Relaxed structures: Ir3PtCu4

In Ir3PtCu4, one Cu atom in 16 (next to 6 Cu and 6 Ir) was replaced by Mn or Au. All runs used one cell of 32 atoms, in which the atoms and the lattice relaxed.

Mn substituting for Cu (next to 6 Cu and 6 Ir) in Ir3PtCu4 (C2/m), 1 in 16, spin-polarized, relaxed in r2SCAN:
{"group": "C2/m", "cell": {"a": 16.62, "b": 7.524, "c": 7.622, "beta": 116.62}, "sites": [["Cu", "2d", 0, 0.5, 0.5], ["Cu", "4i", 0.124, 0.5, 0.8735], ["Cu", "4i", 0.1271, 0, 0.3805], ["Cu", "4i", 0.2491, 0.5, 0.2496], ["Cu", "8j", 0.1247, 0.2499, 0.6262], ["Cu", "8j", 0.1269, 0.2536, 0.1262], ["Ir", "4e", 0.25, 0.25, 0], ["Ir", "4f", 0.25, 0.25, 0.5], ["Ir", "4i", 0.1237, 0.5, 0.3765], ["Ir", "4i", 0.1261, 0, 0.8766], ["Ir", "8j", 0.0018, 0.2468, 0.2487], ["Mn", "2a", 0, 0, 0], ["Pt", "2b", 0, 0.5, 0], ["Pt", "2c", 0, 0, 0.5], ["Pt", "4i", 0.2496, 0.5, 0.7496]]}

Mn substituting for Cu (next to 6 Cu and 6 Ir) in Ir3PtCu4 (C2/m), 1 in 16, spin-polarized, relaxed in PBEsol:
{"group": "C2/m", "cell": {"a": 16.574, "b": 7.48, "c": 7.532, "beta": 116.25}, "sites": [["Cu", "2d", 0, 0.5, 0.5], ["Cu", "4i", 0.1236, 0.5, 0.8733], ["Cu", "4i", 0.1271, 0, 0.3785], ["Cu", "4i", 0.2491, 0.5, 0.2495], ["Cu", "8j", 0.1242, 0.2494, 0.6262], ["Cu", "8j", 0.1268, 0.2524, 0.1263], ["Ir", "4e", 0.25, 0.25, 0], ["Ir", "4f", 0.25, 0.25, 0.5], ["Ir", "4i", 0.1232, 0.5, 0.3764], ["Ir", "4i", 0.1255, 0, 0.8788], ["Ir", "8j", 0.0021, 0.2448, 0.2467], ["Mn", "2a", 0, 0, 0], ["Pt", "2b", 0, 0.5, 0], ["Pt", "2c", 0, 0, 0.5], ["Pt", "4i", 0.2488, 0.5, 0.749]]}

Au substituting for Cu (next to 6 Cu and 6 Ir) in Ir3PtCu4 (C2/m), 1 in 16, relaxed in r2SCAN:
{"group": "C2/m", "cell": {"a": 16.686, "b": 7.521, "c": 7.655, "beta": 116.83}, "sites": [["Au", "2a", 0, 0, 0], ["Cu", "2d", 0, 0.5, 0.5], ["Cu", "4i", 0.1261, 0.5, 0.8748], ["Cu", "4i", 0.1261, 0, 0.383], ["Cu", "4i", 0.2491, 0.5, 0.2505], ["Cu", "8j", 0.1261, 0.2509, 0.6258], ["Cu", "8j", 0.1264, 0.2553, 0.1257], ["Ir", "4e", 0.25, 0.25, 0], ["Ir", "4f", 0.25, 0.25, 0.5], ["Ir", "4i", 0.1258, 0.5, 0.3763], ["Ir", "4i", 0.128, 0, 0.8714], ["Ir", "8j", 0.0005, 0.257, 0.7435], ["Pt", "2b", 0, 0.5, 0], ["Pt", "2c", 0, 0, 0.5], ["Pt", "4i", 0.2486, 0, 0.2498]]}

Au substituting for Cu (next to 6 Cu and 6 Ir) in Ir3PtCu4 (C2/m), 1 in 16, relaxed in PBEsol:
{"group": "C2/m", "cell": {"a": 16.614, "b": 7.49, "c": 7.611, "beta": 116.75}, "sites": [["Au", "2a", 0, 0, 0], ["Cu", "2d", 0, 0.5, 0.5], ["Cu", "4i", 0.1259, 0.5, 0.8746], ["Cu", "4i", 0.1261, 0, 0.3825], ["Cu", "4i", 0.249, 0.5, 0.2504], ["Cu", "8j", 0.126, 0.2509, 0.6258], ["Cu", "8j", 0.1264, 0.2551, 0.1257], ["Ir", "4e", 0.25, 0.25, 0], ["Ir", "4f", 0.25, 0.25, 0.5], ["Ir", "4i", 0.1256, 0.5, 0.3763], ["Ir", "4i", 0.1278, 0, 0.8714], ["Ir", "8j", 0.0004, 0.2563, 0.7439], ["Pt", "2b", 0, 0.5, 0], ["Pt", "2c", 0, 0, 0.5], ["Pt", "4i", 0.2486, 0, 0.2497]]}

Au substituting for Cu (next to 6 Cu and 6 Ir) in Ir3PtCu4 (C2/m), 1 in 16, relaxed in HSE06:
{"group": "C2/m", "cell": {"a": 16.774, "b": 7.47, "c": 7.728, "beta": 117.41}, "sites": [["Au", "2c", 0, 0, 0.5], ["Cu", "2b", 0, 0.5, 0], ["Cu", "4i", 0.1255, 0.5, 0.8764], ["Cu", "4i", 0.1262, 0, 0.3701], ["Cu", "4i", 0.2495, 0.5, 0.7485], ["Cu", "8j", 0.1256, 0.2507, 0.1246], ["Cu", "8j", 0.1268, 0.2555, 0.6279], ["Ir", "4e", 0.25, 0.25, 0], ["Ir", "4f", 0.25, 0.25, 0.5], ["Ir", "4i", 0.1255, 0.5, 0.3745], ["Ir", "4i", 0.1285, 0, 0.8821], ["Ir", "8j", 0.0009, 0.256, 0.2459], ["Pt", "2a", 0, 0, 0], ["Pt", "2d", 0, 0.5, 0.5], ["Pt", "4i", 0.2494, 0, 0.7482]]}
